Relaxed structures: Ge2SbAuTe5

In Ge2SbAuTe5, one Sb atom in 4 was replaced by Cd or Pb. All runs used one cell of 36 atoms, in which the atoms and the lattice relaxed.

Ge2SbAuTe5 (P3m1), relaxed in rev-vdW-DF2 (VASP):
{"group": "P3m1", "cell": {"a": 4.226, "c": 16.063}, "sites": [["Au", "1a", 0, 0, 0.676], ["Ge", "1b", "1/3", "2/3", 0.8842], ["Ge", "1c", "2/3", "1/3", 0.0996], ["Sb", "1a", 0, 0, 0.3336], ["Te", "1a", 0, 0, 0.9903], ["Te", "1b", "1/3", "2/3", 0.2028], ["Te", "1b", "1/3", "2/3", 0.5894], ["Te", "1c", "2/3", "1/3", 0.4445], ["Te", "1c", "2/3", "1/3", 0.7797]]}

Cd substituting for Sb in Ge2SbAuTe5 (P3m1), 1 in 4, relaxed in rev-vdW-DF2 (VASP):
{"group": "P3m1", "cell": {"a": 8.466, "c": 15.914}, "sites": [["Au", "1a", 0, 0, 0.6765], ["Au", "3d", 0.501, 0.0019, 0.6752], ["Cd", "1a", 0, 0, 0.3322], ["Ge", "1b", "1/3", "2/3", 0.1043], ["Ge", "1c", "2/3", "1/3", 0.885], ["Ge", "3d", 0.1672, 0.3344, 0.8853], ["Ge", "3d", 0.3314, 0.1657, 0.1019], ["Sb", "3d", 0.5014, 0.0027, 0.3358], ["Te", "1a", 0, 0, 0.9884], ["Te", "1b", "1/3", "2/3", 0.4457], ["Te", "1b", "1/3", "2/3", 0.7755], ["Te", "1c", "2/3", "1/3", 0.2021], ["Te", "1c", "2/3", "1/3", 0.5884], ["Te", "3d", 0.0021, 0.501, 0.9897], ["Te", "3d", 0.1628, 0.3257, 0.2047], ["Te", "3d", 0.1657, 0.3315, 0.5867], ["Te", "3d", 0.3312, 0.1656, 0.4426], ["Te", "3d", 0.3345, 0.1673, 0.7786]]}

Pb substituting for Sb in Ge2SbAuTe5 (P3m1), 1 in 4, relaxed in rev-vdW-DF2 (VASP):
{"group": "P3m1", "cell": {"a": 8.464, "c": 16.114}, "sites": [["Au", "1a", 0, 0, 0.6754], ["Au", "3d", 0.5009, 0.0019, 0.6782], ["Ge", "1b", "1/3", "2/3", 0.0967], ["Ge", "1c", "2/3", "1/3", 0.8825], ["Ge", "3d", 0.1676, 0.3352, 0.886], ["Ge", "3d", 0.3321, 0.166, 0.1011], ["Pb", "1a", 0, 0, 0.3289], ["Sb", "3d", 0.5018, 0.0036, 0.3374], ["Te", "1a", 0, 0, 0.9891], ["Te", "1b", "1/3", "2/3", 0.446], ["Te", "1b", "1/3", "2/3", 0.7785], ["Te", "1c", "2/3", "1/3", 0.2027], ["Te", "1c", "2/3", "1/3", 0.5932], ["Te", "3d", 0.1675, 0.3349, 0.5897], ["Te", "3d", 0.1693, 0.3387, 0.1981], ["Te", "3d", 0.332, 0.166, 0.7786], ["Te", "3d", 0.3378, 0.1689, 0.4467], ["Te", "3d", 0.5012, 0.0024, 0.9867]]}
